Crystal record: Pt2CdSe3 (P-3m1)

This crystal was modelled from Pt2HgSe3 (P-3m1) by replacing Hg by Cd.

VASP relaxed the cell in LDA, with PBE PAW potentials (Se, Cd, Pt), a 500 eV cutoff, Gaussian smearing of 0.1 eV. A copy was also relaxed with the machine-learned potential PET-OMat-S and PBEsol (our DFT code).

Computing times, on virtual CPUs of a shared Intel Xeon (Granite Rapids) server
Method | k-points | One run
LDA (VASP) | 5×5×6 | not given
PBEsol (our DFT code) | 5×5×6 | 34 s on 1 CPU
r2SCAN (our DFT code) | 5×5×6 | 72 s on 1 CPU
HSE06 (our DFT code) | 3×3×4 | 2.3 min on 4 CPUs
PET-OMat-S | n/a | under 1 s on 1 CPU
One run is the wall time to compute the 12-atom cell from scratch, at fixed geometry with those k-points, plus any analysis of its bands, orbitals and charges, which differs between methods.

The density of states is a broadened average over interpolated bands, and can be 20% or more from the value at the Fermi level itself.

The crystal is trigonal (P-3m1). Its primitive cell in POSCAR format:
Pt2CdSe3
1.0
3.6766 6.3681 0
-7.3532 0 0
0 0 5.1232
Se Pt Cd
6 4 2
Direct
0.6547 0.8274 0.7502
0.1726 0.3453 0.7502
0.1726 0.8274 0.7502
0.3453 0.1726 0.2498
0.8274 0.6547 0.2498
0.8274 0.1726 0.2498
0 0 0
0.5 0 0
0.5 0.5 0
0 0.5 0
0.6667 0.3333 0.6526
0.3333 0.6667 0.3474

At 0 K, PET-OMat-S finds no imaginary vibration in a supercell of 24 atoms.

Formation energy (eV/atom): LDA gives −0.420, PET-OMat-S gives −0.424, PBEsol gives −0.422
Volume per atom (Å³): LDA gives 19.99, PET-OMat-S gives 21.77, PBEsol gives 20.46
Bulk modulus (GPa): PET-OMat-S gives 55
Density of states within 0.4 eV of E_F (states/eV per atom): LDA gives 0.16, PBEsol gives 0.16

It has no band gap in LDA, and the states at the Fermi level are mainly Pt d and Se p.